Relaxed structures: Zr2Sn2S7Se

One point defect at a time was put into Zr2Sn2S7Se: Zr vacancy (next to 5 S and 1 Se); Se interstitial; Sn interstitial. The perfect cell has 24 atoms. Its lattice was held, and the atoms relaxed.

Zr2Sn2S7Se (Cm), relaxed in r2SCAN:
{"group": "Cm", "cell": {"a": 12.912, "b": 7.426, "c": 7.388, "beta": 124.26}, "sites": [["S", "2a", 0.1175, 0.5, 0.8602], ["S", "2a", 0.1269, 0, 0.3897], ["S", "2a", 0.1282, 0.5, 0.3908], ["S", "4b", 0.3705, 0.2397, 0.8666], ["S", "4b", 0.3782, 0.24, 0.3726], ["Se", "2a", 0.1242, 0, 0.8865], ["Sn", "4b", 0.1239, 0.25, 0.6297], ["Zr", "2a", 0.3691, 0, 0.6081], ["Zr", "2a", 0.3887, 0, 0.1269]]}

A neutral Zr vacancy (next to 5 S and 1 Se) in Zr2Sn2S7Se (Cm), 24-atom cell, relaxed in r2SCAN:
23
Lattice="0 -7.426 0 -2.224 3.713 -6.1333 10.6874 -3.713 -5.9789" pbc="T T T"
S 5.322 -5.562 -9.931
S 5.322 -1.864 -9.931
S 8.465 -3.713 -9.771
S 8.552 -7.426 -9.601
Zr 4.092 -3.713 -8.816
Sn 7.395 -5.58 -8.297
Sn 7.395 -1.846 -8.297
S 6.276 -3.713 -7.034
S 9.544 -9.264 -6.727
Se 6.291 -7.426 -6.718
S 9.544 -5.588 -6.727
S 3.001 -4.751 -6.748
S 3.001 -2.675 -6.748
S -0.054 0 -6.737
Zr 8.665 -7.426 -5.191
S 1.221 -4.752 -3.952
S 1.221 -2.674 -3.952
S 4.152 -7.426 -3.905
S 4.646 -3.713 -3.039
Sn 3.198 -5.546 -2.243
Sn 3.198 -1.88 -2.243
Zr 0.057 -3.713 -1.929
Se 1.657 -7.426 -1.349

A neutral Zr vacancy (next to 5 S and 1 Se) in Zr2Sn2S7Se (Cm), 24-atom cell, relaxed in PBE:
23
Lattice="0 -7.5231 0 -2.2672 3.7615 -6.1727 10.7169 -3.7615 -5.9527" pbc="T T T"
S 5.313 -5.621 -9.953
S 5.313 -1.902 -9.953
S 8.473 -3.762 -9.762
S 8.573 -7.523 -9.58
Zr 4.056 -3.762 -8.883
Sn 7.382 -5.66 -8.278
Sn 7.382 -1.863 -8.278
S 6.23 -3.762 -7.044
S 2.98 -4.803 -6.794
S 2.98 -2.72 -6.794
S -0.112 0 -6.765
S 9.574 -9.367 -6.704
Se 6.311 -7.523 -6.656
S 9.574 -5.679 -6.704
Zr 8.743 -7.523 -5.145
S 1.208 -4.804 -3.97
S 1.208 -2.719 -3.97
S 4.159 -7.523 -3.925
S 4.668 -3.762 -3.019
Sn 3.195 -5.618 -2.246
Sn 3.195 -1.905 -2.246
Zr 0.055 -3.762 -1.93
Se 1.622 -7.523 -1.369

A neutral Se interstitial in Zr2Sn2S7Se (Cm), 24-atom cell, relaxed in r2SCAN:
25
Lattice="0 -7.426 0 -2.224 3.713 -6.1333 10.6874 -3.713 -5.9789" pbc="T T T"
S 5.283 -5.431 -9.82
S 5.386 -1.873 -9.789
S 8.323 -7.635 -9.621
S 8.433 -3.783 -9.643
Zr 4.278 -3.544 -8.367
Sn 7.295 -5.647 -8.265
Sn 1.534 1.57 -8.167
Sn 7.48 -1.931 -8.054
Se -0.001 -4.034 -7.06
S -0.049 -0.092 -7.075
S 3.061 -1.809 -6.892
S 9.696 -9.104 -6.771
S 9.544 -5.586 -6.81
S 6.374 -3.746 -6.766
Se 6.326 -7.436 -6.581
S 3.365 -5.37 -6.637
Zr 2.044 -3.484 -5.292
Zr 8.746 -7.34 -5.182
S -0.213 -2.382 -4.819
S 1.116 -5.381 -3.827
S 4.286 -3.771 -3.806
S 4.416 -7.508 -3.659
Se 1.267 -1.397 -3.547
Zr -0.078 -3.543 -2.464
Sn 3.195 -5.654 -2.375

A neutral Se interstitial in Zr2Sn2S7Se (Cm), 24-atom cell, relaxed in PBE:
25
Lattice="0 -7.5231 0 -2.2672 3.7615 -6.1727 10.7169 -3.7615 -5.9527" pbc="T T T"
S 5.247 -5.465 -9.866
S 5.374 -1.894 -9.813
S 8.427 -3.847 -9.655
S 8.354 -7.754 -9.625
Zr 4.258 -3.569 -8.399
Sn 7.265 -5.728 -8.293
Sn 1.511 1.572 -8.185
Sn 7.486 -1.954 -8.032
Se -0.042 -4.097 -7.07
S -0.106 -0.107 -7.104
S 3.035 -1.849 -6.907
S 9.565 -5.668 -6.804
S 6.341 -3.797 -6.777
S 9.719 -9.194 -6.743
S 3.362 -5.417 -6.655
Se 6.333 -7.52 -6.551
Zr 2.036 -3.537 -5.306
Zr 8.794 -7.4 -5.159
S -0.233 -2.423 -4.834
S 1.095 -5.439 -3.842
S 4.285 -3.827 -3.819
S 4.438 -7.616 -3.652
Se 1.274 -1.439 -3.54
Zr -0.09 -3.593 -2.468
Sn 3.191 -5.736 -2.376

A neutral Sn interstitial in Zr2Sn2S7Se (Cm), 24-atom cell, relaxed in r2SCAN:
25
Lattice="0 -7.426 0 -2.224 3.713 -6.1333 10.6874 -3.713 -5.9789" pbc="T T T"
S 5.424 -5.447 -9.811
S 5.348 -1.858 -9.763
S 8.612 -7.4 -9.671
S 8.528 -3.647 -9.741
Zr 4.305 -3.691 -8.322
Sn 7.445 -5.531 -8.189
Sn 7.346 -1.831 -8.131
S -0.023 -0.018 -6.914
S 3.3 -5.551 -6.83
S 9.648 -5.595 -6.775
Se -0.042 -3.864 -6.775
S 3.145 -1.969 -6.811
S 9.658 -9.15 -6.671
S 6.366 -3.711 -6.748
Se 6.343 -7.36 -6.578
Zr 2.297 -3.816 -5.266
Zr 8.655 -7.289 -5.159
Sn -1.032 -1.804 -5.247
S 4.352 -3.837 -3.762
S 1.206 -1.973 -3.766
S 4.435 -7.452 -3.705
S 1.143 -5.527 -3.725
Sn 3.281 -5.665 -2.257
Zr 0.065 -3.711 -2.25
Sn 3.529 -1.931 -2.291

A neutral Sn interstitial in Zr2Sn2S7Se (Cm), 24-atom cell, relaxed in PBE:
25
Lattice="0 -7.5231 0 -2.2672 3.7615 -6.1727 10.7169 -3.7615 -5.9527" pbc="T T T"
S 5.398 -5.496 -9.836
S 5.339 -1.891 -9.78
S 8.627 -7.496 -9.665
S 8.519 -3.698 -9.744
Zr 4.289 -3.729 -8.35
Sn 7.421 -5.614 -8.181
Sn 7.337 -1.857 -8.108
S -0.078 -0.017 -6.96
S 9.665 -5.683 -6.763
S 3.3 -5.603 -6.844
Se -0.076 -3.931 -6.787
S 3.114 -2.01 -6.84
S 6.333 -3.762 -6.74
S 9.686 -9.248 -6.648
Se 6.348 -7.461 -6.524
Zr 2.292 -3.851 -5.283
Sn -1.051 -1.824 -5.268
Zr 8.712 -7.377 -5.138
S 1.113 -5.576 -3.757
S 4.349 -3.895 -3.783
S 1.202 -2.011 -3.775
S 4.467 -7.557 -3.71
Sn 3.263 -5.754 -2.268
Zr 0.053 -3.757 -2.268
Sn 3.564 -1.962 -2.281
